Relaxed structures from a DFT study of Br on O's site in HfO2 (Pca21)

They can include metastable forms and reference structures, such as a clean host or a free molecule. Learned potentials proposed many of the starting structures, and made any amorphous part.

A periodic cell (BrHf32O63, net moment 1 μB), relaxed in HSE06:
96
Lattice="10.4923 0 0 5.2462 -10.0601 0 5.2462 0 -10.1175" pbc="T T T"
Hf 13.27 -6.227 -10.109
Hf 18.511 -6.195 -10.085
Hf 8.055 -1.204 -10.116
Hf 13.254 -1.21 -10.097
O 19.776 -9.895 -8.936
O 17.082 -5.196 -8.85
O 14.47 -4.858 -8.85
O 9.17 -4.63 -8.87
O 6.694 -0.156 -8.913
O 11.947 -0.124 -8.859
O 14.61 -9.911 -8.843
O 11.831 -5.19 -8.836
O 11.268 -2.734 -8.499
O 16.428 -7.874 -8.299
O 13.794 -7.247 -8.297
O 5.922 -2.825 -8.329
O 13.826 -2.175 -8.301
O 8.491 -7.028 -8.23
O 8.553 -2.091 -8.23
Br 10.979 -7.944 -8.033
Hf 18.194 -8.813 -7.597
Hf 15.549 -6.178 -7.578
Hf 12.89 -3.851 -7.553
Hf 7.601 -3.782 -7.59
Hf 10.399 -1.214 -7.562
Hf 5.077 -1.137 -7.602
Hf 13.193 -9.028 -7.539
Hf 10.195 -5.712 -7.439
O 9.126 -9.818 -6.358
O 6.548 -0.23 -6.359
O 14.448 -9.899 -6.277
O 6.431 -5.204 -6.32
O 14.335 -4.826 -6.315
O 11.766 -0.166 -6.346
O 11.801 -5.326 -6.206
O 8.96 -4.718 -6.201
O 7.181 -7.894 -5.755
O 15.06 -7.207 -5.776
O 7.12 -2.846 -5.762
O 12.405 -2.823 -5.803
O 4.547 -2.139 -5.8
O 12.529 -7.996 -5.652
O 9.813 -2.146 -5.744
O 9.801 -7.073 -5.631
Hf 10.702 -8.834 -5.086
Hf 5.387 -3.85 -5.05
Hf 8.044 -1.195 -5.054
Hf 13.315 -1.142 -5.086
Hf 15.943 -8.892 -5.035
Hf 8.016 -6.212 -5.003
Hf 13.312 -6.226 -5.023
Hf 10.694 -3.852 -5.039
O 14.513 -9.874 -3.801
O 9.281 -9.846 -3.817
O 6.623 -5.228 -3.781
O 14.523 -4.851 -3.773
O 9.279 -4.834 -3.756
O 6.634 -0.203 -3.811
O 11.91 -0.193 -3.827
O 11.918 -5.226 -3.739
O 3.331 -2.172 -3.282
O 8.566 -2.197 -3.273
O 5.942 -7.925 -3.206
O 11.175 -7.905 -3.225
O 8.536 -7.177 -3.182
O 13.827 -7.211 -3.204
O 5.941 -2.868 -3.244
O 11.229 -2.864 -3.241
Hf 12.918 -8.895 -2.557
Hf 5.071 -1.168 -2.555
Hf 10.3 -1.221 -2.583
Hf 7.723 -8.903 -2.535
Hf 5.064 -6.225 -2.502
Hf 10.32 -6.196 -2.522
Hf 7.696 -3.882 -2.544
Hf 12.959 -3.857 -2.506
O 9.085 -9.87 -1.256
O 14.303 -9.915 -1.321
O 6.474 -5.257 -1.256
O 3.847 -4.873 -1.253
O 1.239 -0.275 -1.346
O 6.453 -0.198 -1.27
O 11.694 -5.221 -1.243
O 9.071 -4.85 -1.248
O 7.169 -2.875 -0.78
O 4.521 -2.184 -0.768
O 7.132 -7.936 -0.703
O 12.414 -7.886 -0.713
O 4.52 -7.243 -0.7
O 9.77 -7.198 -0.699
O 1.922 -2.885 -0.685
O 9.781 -2.17 -0.743
Hf 5.366 -9.025 -0.224
Hf 5.435 -3.841 -0.055
Hf 10.688 -8.877 -0.007
Hf 10.622 -3.871 -0.005

A periodic cell (BrHf32O63, charge -2, net moment 1 μB), relaxed in HSE06:
96
Lattice="10.4923 0 0 5.2462 -10.0601 0 5.2462 0 -10.1175" pbc="T T T"
Hf 15.93 -8.891 -10.075
Hf 18.533 -6.192 -10.084
Hf 8.082 -1.212 -10.096
Hf 13.176 -1.306 -9.983
O 17.305 -10.026 -8.912
O 19.835 -9.926 -8.909
O 17.067 -5.212 -8.869
O 11.834 -5.109 -8.885
O 14.47 -4.87 -8.88
O 9.146 -4.564 -8.916
O 6.727 -0.155 -8.9
O 14.643 -9.971 -8.826
O 11.506 -2.48 -8.787
O 16.413 -7.852 -8.267
O 13.805 -7.259 -8.316
O 5.943 -2.829 -8.337
O 8.47 -7.013 -8.236
O 13.886 -2.169 -8.223
O 8.576 -2.112 -8.178
Br 11.02 -7.864 -8.063
Hf 18.219 -8.784 -7.593
Hf 15.537 -6.159 -7.596
Hf 7.609 -3.839 -7.596
Hf 5.111 -1.143 -7.587
Hf 13.213 -9.052 -7.549
Hf 12.811 -3.822 -7.524
Hf 10.226 -5.609 -7.405
Hf 10.398 -1.473 -7.401
O 11.768 -0.18 -6.37
O 14.45 -9.942 -6.269
O 9.148 -9.784 -6.349
O 11.957 -5.365 -6.271
O 6.419 -5.217 -6.337
O 14.375 -4.784 -6.327
O 6.557 -0.21 -6.349
O 8.858 -4.677 -6.17
O 15.06 -7.216 -5.781
O 7.091 -2.822 -5.771
O 12.397 -2.772 -5.776
O 4.555 -2.098 -5.759
O 7.175 -7.912 -5.728
O 12.545 -8.011 -5.641
O 9.812 -7.045 -5.606
O 9.799 -2.117 -5.556
Hf 15.931 -8.927 -5.053
Hf 10.709 -8.809 -5.083
Hf 10.687 -3.929 -5.139
Hf 5.377 -3.842 -5.076
Hf 13.316 -1.108 -5.088
Hf 8.007 -6.215 -5.011
Hf 13.339 -6.223 -5.038
Hf 8.011 -1.184 -5.021
O 14.5 -9.868 -3.777
O 9.273 -9.834 -3.806
O 6.598 -5.24 -3.811
O 11.903 -5.248 -3.77
O 9.269 -4.858 -3.766
O 14.509 -4.853 -3.79
O 6.619 -0.197 -3.79
O 11.893 -0.198 -3.827
O 5.917 -2.879 -3.264
O 3.308 -2.16 -3.279
O 5.931 -7.937 -3.218
O 11.168 -7.91 -3.219
O 8.521 -7.183 -3.171
O 13.816 -7.219 -3.197
O 11.199 -2.898 -3.187
O 8.522 -2.183 -3.237
Hf 7.698 -3.905 -2.587
Hf 10.267 -1.253 -2.561
Hf 5.061 -1.173 -2.555
Hf 7.704 -8.909 -2.526
Hf 12.914 -8.906 -2.511
Hf 5.048 -6.239 -2.524
Hf 10.321 -6.198 -2.529
Hf 12.929 -3.852 -2.525
O 14.268 -9.939 -1.285
O 6.473 -5.283 -1.288
O 11.695 -5.212 -1.261
O 3.855 -4.889 -1.283
O 9.066 -4.859 -1.268
O 1.217 -0.289 -1.336
O 6.401 -0.196 -1.259
O 9.057 -9.883 -1.246
O 7.166 -2.894 -0.895
O 4.5 -2.205 -0.798
O 7.123 -7.944 -0.709
O 12.393 -7.856 -0.723
O 4.51 -7.266 -0.722
O 9.763 -7.2 -0.699
O 1.93 -2.892 -0.674
O 9.758 -2.184 -0.705
Hf 5.342 -9.05 -0.207
Hf 5.454 -3.855 -0.098
Hf 8.024 -6.226 -0.002
Hf 10.622 -3.875 -0.011

A periodic cell (BrHf32O63, charge -4, net moment 1 μB), relaxed in HSE06:
96
Lattice="10.4923 0 0 5.2462 -10.0601 0 5.2462 0 -10.1175" pbc="T T T"
Hf 15.905 -8.915 -10.106
Hf 13.28 -6.195 -10.106
Hf 18.517 -6.18 -10.087
Hf 8.103 -1.225 -10.084
Hf 13.182 -1.327 -9.99
O 12.025 -0.004 -8.956
O 19.813 -9.959 -8.936
O 11.813 -5.132 -8.863
O 14.463 -4.869 -8.861
O 9.144 -4.596 -8.891
O 6.739 -0.171 -8.861
O 14.626 -9.982 -8.833
O 17.061 -5.227 -8.842
O 11.471 -2.531 -8.765
O 16.399 -7.871 -8.316
O 13.779 -7.259 -8.321
O 8.462 -7.031 -8.269
O 5.934 -2.846 -8.314
O 13.865 -2.191 -8.213
Br 10.99 -7.883 -8.073
O 8.571 -2.153 -8.145
Hf 18.244 -8.823 -7.69
Hf 15.531 -6.181 -7.608
Hf 5.105 -1.144 -7.603
Hf 13.197 -9.051 -7.545
Hf 7.596 -3.874 -7.546
Hf 12.789 -3.845 -7.505
Hf 10.377 -1.529 -7.38
Hf 10.181 -5.645 -7.344
O 9.138 -9.805 -6.381
O 11.773 -0.219 -6.403
O 14.437 -9.984 -6.296
O 6.347 -5.231 -6.308
O 14.34 -4.798 -6.308
O 6.535 -0.214 -6.337
O 11.928 -5.384 -6.239
O 8.789 -4.751 -6.105
O 17.684 -7.935 -5.923
O 14.999 -7.27 -5.877
O 7.081 -2.815 -5.767
O 12.365 -2.78 -5.777
O 4.536 -2.113 -5.767
O 12.527 -8.015 -5.637
O 9.768 -7.079 -5.562
O 9.783 -2.144 -5.532
Hf 15.962 -8.924 -5.163
Hf 10.688 -8.826 -5.078
Hf 10.657 -3.953 -5.095
Hf 13.32 -1.11 -5.098
Hf 13.348 -6.229 -5.027
Hf 5.371 -3.849 -5.03
Hf 8.006 -1.182 -5.017
Hf 7.9 -6.352 -4.876
O 9.265 -9.871 -3.854
O 14.494 -9.817 -3.824
O 6.674 -5.085 -3.807
O 14.553 -4.921 -3.774
O 6.619 -0.195 -3.794
O 11.838 -0.176 -3.84
O 6.202 -7.581 -3.717
O 11.93 -5.252 -3.747
O 9.302 -4.887 -3.723
O 5.928 -2.818 -3.255
O 3.305 -2.187 -3.304
O 11.19 -7.921 -3.216
O 13.854 -7.263 -3.199
O 8.549 -2.14 -3.228
O 8.56 -7.212 -3.078
O 11.209 -2.874 -3.148
Hf 7.742 -3.858 -2.579
Hf 5.031 -1.138 -2.565
Hf 12.929 -8.941 -2.513
Hf 10.328 -6.226 -2.502
Hf 12.929 -3.853 -2.505
Hf 10.306 -1.131 -2.547
Hf 7.493 -8.888 -2.449
Hf 5.073 -6.395 -2.449
O 14.211 -10.023 -1.268
O 9.06 -9.862 -1.261
O 6.49 -5.312 -1.282
O 3.872 -4.895 -1.282
O 6.391 -0.209 -1.285
O 11.699 -5.234 -1.247
O 9.082 -4.846 -1.247
O 1.348 -0.488 -1.231
O 7.162 -2.925 -0.865
O 4.504 -2.217 -0.805
O 12.398 -7.874 -0.735
O 9.785 -7.175 -0.653
O 9.769 -2.204 -0.679
O 7.15 -7.929 -0.643
O 4.484 -7.228 -0.646
O 1.976 -2.974 -0.615
Hf 5.386 -9.053 -0.295
Hf 5.438 -3.891 -0.106
Hf 10.638 -3.869 -0.002

A periodic cell (BrHf32O63, net moment 1 μB), relaxed in HSE06:
96
Lattice="10.4923 0 0 5.2462 -10.0601 0 5.2462 0 -10.1175" pbc="T T T"
Hf 13.263 -6.236 -10.106
Hf 8.069 -1.232 -10.097
O 19.789 -9.921 -8.951
O 17.079 -5.252 -8.86
O 11.863 -5.201 -8.863
O 9.154 -4.659 -8.878
O 6.699 -0.168 -8.916
O 11.932 -0.201 -8.872
O 14.605 -9.923 -8.849
O 14.493 -4.869 -8.841
O 16.42 -7.92 -8.31
O 13.818 -7.254 -8.302
O 8.503 -7.154 -8.346
O 5.933 -2.853 -8.331
O 11.188 -2.896 -8.304
O 13.824 -2.179 -8.316
O 8.559 -2.104 -8.204
Br 11.024 -7.916 -8.087
Hf 13.197 -9.037 -7.556
Hf 18.188 -8.863 -7.614
Hf 15.569 -6.21 -7.58
Hf 7.618 -3.852 -7.564
Hf 12.95 -3.873 -7.588
Hf 5.102 -1.156 -7.616
Hf 10.395 -1.228 -7.55
Hf 10.026 -5.807 -7.41
O 9.142 -9.817 -6.371
O 6.553 -0.215 -6.364
O 14.449 -9.888 -6.284
O 6.425 -5.184 -6.308
O 11.699 -5.162 -6.291
O 14.322 -4.841 -6.317
O 11.777 -0.165 -6.349
O 9.074 -4.519 -6.122
O 7.176 -7.869 -5.795
O 15.052 -7.199 -5.769
O 12.426 -2.815 -5.796
O 4.552 -2.138 -5.807
O 12.498 -7.95 -5.693
O 9.785 -7.064 -5.676
O 7.114 -2.828 -5.746
O 9.873 -2.083 -5.681
Hf 10.698 -8.845 -5.102
Hf 13.281 -6.207 -5.051
Hf 8.051 -1.195 -5.054
Hf 13.321 -1.144 -5.091
Hf 15.957 -8.881 -5.05
Hf 8.024 -6.161 -5.047
Hf 5.392 -3.832 -5.038
Hf 10.71 -3.812 -4.976
O 9.292 -9.852 -3.821
O 14.514 -9.861 -3.809
O 6.629 -5.213 -3.787
O 11.918 -5.227 -3.767
O 14.517 -4.844 -3.785
O 6.636 -0.196 -3.827
O 11.914 -0.195 -3.831
O 9.287 -4.837 -3.722
O 11.18 -7.903 -3.256
O 3.337 -2.174 -3.269
O 8.565 -2.193 -3.256
O 5.95 -7.929 -3.221
O 8.542 -7.19 -3.224
O 13.818 -7.196 -3.246
O 5.947 -2.87 -3.221
O 11.235 -2.879 -3.187
Hf 12.926 -8.889 -2.58
Hf 10.307 -1.206 -2.592
Hf 7.734 -8.903 -2.544
Hf 5.07 -6.226 -2.534
Hf 10.309 -6.218 -2.517
Hf 7.7 -3.888 -2.521
Hf 12.979 -3.871 -2.503
Hf 5.074 -1.173 -2.544
O 9.09 -9.892 -1.259
O 14.314 -9.92 -1.341
O 6.47 -5.267 -1.269
O 11.702 -5.233 -1.264
O 3.864 -4.884 -1.259
O 1.245 -0.285 -1.349
O 6.473 -0.209 -1.288
O 9.071 -4.865 -1.228
O 4.517 -7.264 -0.756
O 9.796 -2.183 -0.75
O 7.139 -7.944 -0.719
O 12.4 -7.905 -0.747
O 9.77 -7.225 -0.715
O 1.948 -2.911 -0.675
O 7.168 -2.896 -0.717
O 4.556 -2.191 -0.724
Hf 5.371 -9.032 -0.24
Hf 10.684 -8.905 -0.02
Hf 13.262 -6.224 -0.003
Hf 5.436 -3.889 -0.022
Hf 10.645 -3.884 -0.004
Hf 8.039 -1.208 -0.012

A periodic cell (BrHf32O63, net moment 1 μB), relaxed in DD-RSH-CAM:
96
Lattice="10.4923 0 0 5.2462 -10.0601 0 5.2462 0 -10.1175" pbc="T T T"
Hf 15.931 -8.876 -10.115
Hf 13.267 -6.228 -10.103
Hf 18.505 -6.196 -10.08
Hf 15.866 -3.87 -10.115
Hf 8.053 -1.206 -10.111
Hf 13.252 -1.211 -10.088
O 19.786 -9.912 -8.937
O 9.175 -4.643 -8.866
O 6.706 -0.152 -8.915
O 11.955 -0.114 -8.857
O 14.614 -9.919 -8.836
O 11.839 -5.175 -8.832
O 17.087 -5.184 -8.848
O 14.479 -4.871 -8.849
O 11.275 -2.726 -8.502
O 16.436 -7.865 -8.307
O 13.809 -7.257 -8.309
O 5.934 -2.817 -8.338
O 13.836 -2.185 -8.311
O 8.491 -7.037 -8.242
O 8.563 -2.101 -8.241
Br 10.99 -7.936 -8.048
Hf 18.194 -8.812 -7.587
Hf 15.553 -6.179 -7.57
Hf 7.604 -3.78 -7.585
Hf 10.401 -1.216 -7.553
Hf 5.081 -1.142 -7.594
Hf 13.197 -9.028 -7.534
Hf 12.896 -3.848 -7.545
Hf 10.198 -5.709 -7.429
O 9.121 -9.829 -6.358
O 6.544 -0.221 -6.356
O 14.441 -9.91 -6.274
O 6.423 -5.192 -6.318
O 14.329 -4.838 -6.312
O 11.758 -0.156 -6.344
O 11.796 -5.312 -6.196
O 8.955 -4.732 -6.2
O 7.168 -7.884 -5.763
O 15.048 -7.217 -5.786
O 7.112 -2.838 -5.772
O 12.394 -2.812 -5.812
O 9.8 -2.152 -5.751
O 4.537 -2.148 -5.807
O 12.519 -7.987 -5.66
O 9.789 -7.082 -5.636
Hf 10.702 -8.831 -5.079
Hf 13.313 -1.143 -5.079
Hf 15.938 -8.892 -5.029
Hf 8.014 -6.215 -4.994
Hf 13.306 -6.226 -5.017
Hf 5.386 -3.848 -5.043
Hf 10.69 -3.846 -5.03
Hf 8.039 -1.196 -5.046
O 9.29 -9.857 -3.814
O 14.521 -9.887 -3.797
O 6.633 -5.216 -3.778
O 14.532 -4.862 -3.772
O 9.286 -4.845 -3.752
O 6.643 -0.191 -3.805
O 11.918 -0.179 -3.828
O 11.926 -5.214 -3.735
O 5.953 -2.858 -3.254
O 3.343 -2.18 -3.292
O 8.577 -2.207 -3.282
O 5.953 -7.915 -3.218
O 11.188 -7.895 -3.234
O 8.548 -7.187 -3.191
O 13.838 -7.219 -3.216
O 11.24 -2.854 -3.25
Hf 10.301 -1.225 -2.576
Hf 7.726 -8.901 -2.53
Hf 12.922 -8.891 -2.548
Hf 5.066 -6.225 -2.497
Hf 10.323 -6.198 -2.513
Hf 7.699 -3.88 -2.535
Hf 12.962 -3.855 -2.5
Hf 5.076 -1.169 -2.547
O 9.077 -9.882 -1.254
O 14.299 -9.926 -1.319
O 6.465 -5.244 -1.252
O 3.839 -4.884 -1.252
O 1.229 -0.264 -1.349
O 6.445 -0.185 -1.267
O 11.685 -5.208 -1.242
O 9.064 -4.861 -1.245
O 7.157 -2.865 -0.787
O 4.511 -2.193 -0.777
O 9.771 -2.182 -0.753
O 7.12 -7.927 -0.716
O 12.401 -7.877 -0.722
O 4.507 -7.253 -0.714
O 9.759 -7.208 -0.708
O 1.913 -2.876 -0.696
Hf 5.359 -9.028 -0.225
Hf 5.431 -3.837 -0.045

A periodic cell (BrHf32O63, charge -1), relaxed in DD-RSH-CAM:
96
Lattice="10.4923 0 0 5.2462 -10.0601 0 5.2462 0 -10.1175" pbc="T T T"
Hf 15.93 -8.887 -10.073
Hf 18.507 -6.19 -10.096
Hf 8.072 -1.207 -10.1
Hf 13.174 -1.302 -9.976
O 17.289 -10.042 -8.887
O 19.829 -9.937 -8.912
O 17.084 -5.189 -8.86
O 11.819 -5.13 -8.857
O 14.475 -4.887 -8.88
O 9.174 -4.623 -8.906
O 6.738 -0.155 -8.897
O 14.649 -9.979 -8.816
O 11.507 -2.481 -8.79
O 16.437 -7.832 -8.287
O 13.815 -7.278 -8.331
O 8.504 -7.016 -8.255
O 5.951 -2.817 -8.34
O 13.882 -2.188 -8.229
O 8.596 -2.142 -8.217
Br 11.017 -7.905 -8.048
Hf 18.213 -8.786 -7.585
Hf 15.533 -6.166 -7.581
Hf 7.594 -3.808 -7.589
Hf 5.102 -1.143 -7.579
Hf 13.226 -9.056 -7.541
Hf 10.22 -5.639 -7.457
Hf 12.799 -3.817 -7.507
Hf 10.401 -1.432 -7.434
O 11.766 -0.183 -6.356
O 14.448 -9.945 -6.265
O 9.14 -9.803 -6.348
O 6.416 -5.196 -6.334
O 14.32 -4.824 -6.325
O 6.556 -0.215 -6.345
O 11.824 -5.354 -6.206
O 8.937 -4.75 -6.209
O 15.045 -7.225 -5.79
O 7.116 -2.84 -5.781
O 12.415 -2.787 -5.754
O 4.557 -2.118 -5.773
O 12.534 -8.001 -5.655
O 7.162 -7.899 -5.749
O 9.793 -7.08 -5.631
O 9.78 -2.12 -5.596
Hf 10.71 -8.814 -5.078
Hf 10.7 -3.851 -5.067
Hf 5.372 -3.847 -5.061
Hf 13.327 -1.105 -5.071
Hf 15.932 -8.922 -5.042
Hf 8.014 -6.23 -5.003
Hf 13.314 -6.233 -5.02
Hf 8.009 -1.183 -5.014
O 14.506 -9.878 -3.776
O 9.288 -9.842 -3.802
O 6.615 -5.232 -3.805
O 9.281 -4.851 -3.778
O 14.526 -4.865 -3.785
O 6.63 -0.183 -3.783
O 11.911 -0.177 -3.823
O 11.923 -5.204 -3.749
O 5.934 -2.862 -3.286
O 3.328 -2.165 -3.285
O 8.544 -2.197 -3.256
O 5.941 -7.921 -3.227
O 11.185 -7.886 -3.238
O 8.535 -7.185 -3.186
O 13.824 -7.222 -3.208
O 11.217 -2.86 -3.218
Hf 7.697 -3.899 -2.582
Hf 7.708 -8.901 -2.518
Hf 12.914 -8.899 -2.509
Hf 5.054 -6.236 -2.512
Hf 10.322 -6.194 -2.524
Hf 12.948 -3.838 -2.507
Hf 5.071 -1.17 -2.547
Hf 10.261 -1.238 -2.547
O 14.268 -9.937 -1.288
O 6.465 -5.261 -1.273
O 11.682 -5.204 -1.253
O 3.841 -4.888 -1.274
O 9.061 -4.867 -1.272
O 1.207 -0.271 -1.336
O 6.399 -0.182 -1.251
O 9.051 -9.889 -1.242
O 7.156 -2.876 -0.903
O 4.489 -2.215 -0.811
O 7.108 -7.932 -0.718
O 12.384 -7.855 -0.73
O 4.498 -7.264 -0.724
O 9.754 -7.212 -0.717
O 1.913 -2.877 -0.686
O 9.747 -2.192 -0.714
Hf 5.331 -9.046 -0.212
Hf 5.459 -3.83 -0.093
Hf 8.034 -6.234 -0.003
Hf 10.615 -3.873 -0.003

A periodic cell (BrHf32O63, charge -2, net moment 1 μB), relaxed in DD-RSH-CAM:
96
Lattice="10.4923 0 0 5.2462 -10.0601 0 5.2462 0 -10.1175" pbc="T T T"
Hf 15.931 -8.888 -10.068
Hf 13.27 -6.228 -10.112
Hf 18.528 -6.192 -10.078
Hf 8.084 -1.215 -10.089
Hf 13.179 -1.307 -9.976
O 17.326 -10.009 -8.923
O 19.855 -9.948 -8.911
O 17.076 -5.203 -8.865
O 11.845 -5.097 -8.877
O 14.484 -4.885 -8.879
O 9.154 -4.587 -8.91
O 6.744 -0.15 -8.898
O 14.653 -9.975 -8.819
O 11.51 -2.469 -8.782
O 16.417 -7.845 -8.277
O 13.812 -7.269 -8.327
O 8.471 -7.032 -8.253
O 5.956 -2.82 -8.348
O 13.9 -2.187 -8.24
O 8.59 -2.127 -8.193
Br 11.026 -7.861 -8.071
Hf 18.216 -8.781 -7.585
Hf 15.54 -6.162 -7.588
Hf 7.613 -3.837 -7.591
Hf 5.115 -1.15 -7.58
Hf 13.219 -9.051 -7.543
Hf 12.818 -3.821 -7.516
Hf 10.232 -5.607 -7.386
Hf 10.397 -1.477 -7.39
O 11.758 -0.172 -6.37
O 14.441 -9.953 -6.262
O 9.142 -9.793 -6.349
O 11.959 -5.349 -6.257
O 6.408 -5.207 -6.333
O 14.371 -4.791 -6.323
O 6.551 -0.204 -6.345
O 8.846 -4.694 -6.168
O 15.048 -7.228 -5.795
O 7.083 -2.812 -5.787
O 12.381 -2.754 -5.793
O 4.543 -2.111 -5.772
O 7.164 -7.9 -5.74
O 12.536 -8.001 -5.649
O 9.804 -7.053 -5.612
O 9.786 -2.127 -5.56
Hf 10.71 -8.806 -5.077
Hf 10.683 -3.925 -5.128
Hf 5.377 -3.84 -5.071
Hf 13.316 -1.109 -5.083
Hf 15.928 -8.926 -5.048
Hf 8.006 -6.219 -5
Hf 13.339 -6.225 -5.031
Hf 8.007 -1.186 -5.013
O 14.51 -9.88 -3.773
O 9.284 -9.845 -3.804
O 6.608 -5.227 -3.805
O 11.912 -5.24 -3.76
O 9.275 -4.867 -3.76
O 14.519 -4.864 -3.787
O 6.628 -0.186 -3.786
O 11.905 -0.183 -3.83
O 5.928 -2.864 -3.279
O 3.317 -2.171 -3.291
O 5.94 -7.922 -3.233
O 11.177 -7.899 -3.231
O 8.53 -7.193 -3.18
O 13.826 -7.229 -3.207
O 11.21 -2.885 -3.198
O 8.528 -2.194 -3.243
Hf 7.698 -3.901 -2.575
Hf 10.264 -1.258 -2.555
Hf 7.704 -8.906 -2.521
Hf 12.913 -8.901 -2.504
Hf 5.048 -6.24 -2.514
Hf 10.322 -6.2 -2.521
Hf 12.928 -3.848 -2.518
Hf 5.063 -1.173 -2.549
O 14.26 -9.943 -1.281
O 6.46 -5.269 -1.28
O 11.682 -5.199 -1.255
O 3.844 -4.895 -1.281
O 9.054 -4.869 -1.263
O 1.202 -0.277 -1.339
O 6.389 -0.182 -1.262
O 9.043 -9.896 -1.245
O 7.152 -2.881 -0.899
O 4.497 -2.214 -0.804
O 7.111 -7.933 -0.723
O 12.379 -7.841 -0.738
O 4.498 -7.276 -0.734
O 9.753 -7.212 -0.709
O 1.923 -2.88 -0.684
O 9.749 -2.198 -0.72
Hf 5.335 -9.051 -0.208
Hf 5.453 -3.848 -0.083
Hf 10.621 -3.872 -0.003

A periodic cell (BrHf32O63, charge -3), relaxed in DD-RSH-CAM:
96
Lattice="10.4923 0 0 5.2462 -10.0601 0 5.2462 0 -10.1175" pbc="T T T"
Hf 15.909 -8.905 -10.113
Hf 18.499 -6.181 -10.1
Hf 8.092 -1.218 -10.1
Hf 13.183 -1.323 -9.993
O 19.799 -9.963 -8.941
O 14.472 -4.884 -8.878
O 9.167 -4.641 -8.889
O 6.752 -0.17 -8.865
O 12.006 -0.023 -8.933
O 14.635 -9.989 -8.834
O 17.078 -5.204 -8.844
O 11.803 -5.148 -8.846
O 11.475 -2.528 -8.782
O 16.424 -7.852 -8.344
O 13.792 -7.275 -8.346
O 8.497 -7.029 -8.285
O 5.942 -2.831 -8.333
O 8.586 -2.173 -8.19
O 13.859 -2.207 -8.223
Br 10.986 -7.919 -8.079
Hf 18.241 -8.824 -7.689
Hf 15.53 -6.185 -7.604
Hf 7.578 -3.837 -7.553
Hf 5.096 -1.141 -7.605
Hf 13.207 -9.048 -7.55
Hf 12.772 -3.836 -7.496
Hf 10.17 -5.67 -7.408
Hf 10.379 -1.477 -7.438
O 9.133 -9.821 -6.387
O 11.772 -0.225 -6.388
O 14.441 -9.975 -6.307
O 6.34 -5.196 -6.325
O 14.281 -4.845 -6.324
O 6.539 -0.215 -6.344
O 11.792 -5.374 -6.181
O 8.869 -4.814 -6.169
O 17.668 -7.923 -5.947
O 14.996 -7.278 -5.889
O 7.109 -2.827 -5.787
O 4.546 -2.13 -5.789
O 12.524 -8.004 -5.666
O 12.406 -2.805 -5.744
O 9.757 -7.113 -5.596
O 9.774 -2.134 -5.587
Hf 15.966 -8.916 -5.148
Hf 10.697 -8.828 -5.084
Hf 13.338 -1.111 -5.088
Hf 13.326 -6.238 -5.023
Hf 5.372 -3.852 -5.022
Hf 10.686 -3.861 -5.031
Hf 8.009 -1.176 -5.023
Hf 7.916 -6.37 -4.88
O 9.291 -9.882 -3.861
O 14.498 -9.829 -3.838
O 6.707 -5.074 -3.827
O 9.326 -4.877 -3.752
O 14.572 -4.929 -3.782
O 6.637 -0.181 -3.794
O 11.86 -0.158 -3.841
O 6.232 -7.559 -3.728
O 11.959 -5.206 -3.739
O 5.947 -2.806 -3.282
O 3.329 -2.188 -3.31
O 8.577 -2.156 -3.263
O 11.216 -7.894 -3.246
O 13.866 -7.264 -3.222
O 11.228 -2.839 -3.197
O 8.582 -7.213 -3.103
Hf 7.748 -3.853 -2.588
Hf 5.049 -1.139 -2.563
Hf 10.305 -1.114 -2.554
Hf 7.508 -8.88 -2.454
Hf 12.939 -8.932 -2.519
Hf 10.337 -6.219 -2.513
Hf 12.959 -3.841 -2.498
Hf 5.08 -6.406 -2.447
O 14.21 -10.026 -1.278
O 9.059 -9.868 -1.266
O 6.487 -5.295 -1.282
O 11.697 -5.224 -1.252
O 3.866 -4.895 -1.283
O 9.083 -4.852 -1.267
O 6.394 -0.194 -1.282
O 1.338 -0.465 -1.238
O 7.156 -2.909 -0.886
O 4.497 -2.226 -0.824
O 7.137 -7.915 -0.664
O 12.397 -7.872 -0.747
O 4.473 -7.223 -0.652
O 9.782 -7.181 -0.682
O 9.761 -2.211 -0.703
O 1.964 -2.959 -0.64
Hf 5.372 -9.046 -0.305
Hf 5.449 -3.871 -0.112
Hf 8.048 -6.201 -0.001
Hf 10.632 -3.866 -0.009
